Relaxed structures: MoCoSi

In MoCoSi, every Co atom was replaced by Ni, Ru, Pd or Ir. Each began in the structure of MoCoSi, and the atoms and the lattice relaxed within its symmetry.

MoNiSi (F-43m), spin-polarized, relaxed in LDA (GPAW):
{"group": "F-43m", "cell": {"a": 5.494}, "sites": [["Mo", "4c", 0.25, 0.25, 0.25], ["Ni", "4a", 0, 0, 0], ["Si", "4d", 0.25, 0.25, 0.75]]}

MoRuSi (F-43m), relaxed in PBE (VASP):
{"group": "F-43m", "cell": {"a": 5.805}, "sites": [["Mo", "4c", 0.25, 0.25, 0.25], ["Ru", "4a", 0, 0, 0], ["Si", "4d", 0.25, 0.25, 0.75]]}

MoPdSi (F-43m), spin-polarized, unstable to distortion according to a learned potential, relaxed in r2SCAN (VASP):
{"group": "F-43m", "cell": {"a": 5.904}, "sites": [["Mo", "4c", 0.25, 0.25, 0.25], ["Pd", "4a", 0, 0, 0], ["Si", "4d", 0.25, 0.25, 0.75]]}

MoIrSi (F-43m), relaxed in LDA (GPAW):
{"group": "F-43m", "cell": {"a": 5.765}, "sites": [["Ir", "4a", 0, 0, 0], ["Mo", "4c", 0.25, 0.25, 0.25], ["Si", "4d", 0.25, 0.25, 0.75]]}

MoIrSi (F-43m), relaxed in r2SCAN (VASP):
{"group": "F-43m", "cell": {"a": 5.83}, "sites": [["Ir", "4a", 0, 0, 0], ["Mo", "4c", 0.25, 0.25, 0.25], ["Si", "4d", 0.25, 0.25, 0.75]]}

MoIrSi (F-43m), held on the lattice of MoCoSi, relaxed in PBE (VASP):
{"group": "F-43m", "cell": {"a": 5.546}, "sites": [["Ir", "4a", 0, 0, 0], ["Mo", "4c", 0.25, 0.25, 0.25], ["Si", "4d", 0.25, 0.25, 0.75]]}

MoIrSi (F-43m), held on the lattice of MoCoSi, relaxed in LDA (GPAW):
{"group": "F-43m", "cell": {"a": 5.452}, "sites": [["Ir", "4a", 0, 0, 0], ["Mo", "4c", 0.25, 0.25, 0.25], ["Si", "4d", 0.25, 0.25, 0.75]]}

MoIrSi (F-43m), held on the lattice of MoCoSi, relaxed in r2SCAN (VASP):
{"group": "F-43m", "cell": {"a": 5.517}, "sites": [["Ir", "4a", 0, 0, 0], ["Mo", "4c", 0.25, 0.25, 0.25], ["Si", "4d", 0.25, 0.25, 0.75]]}
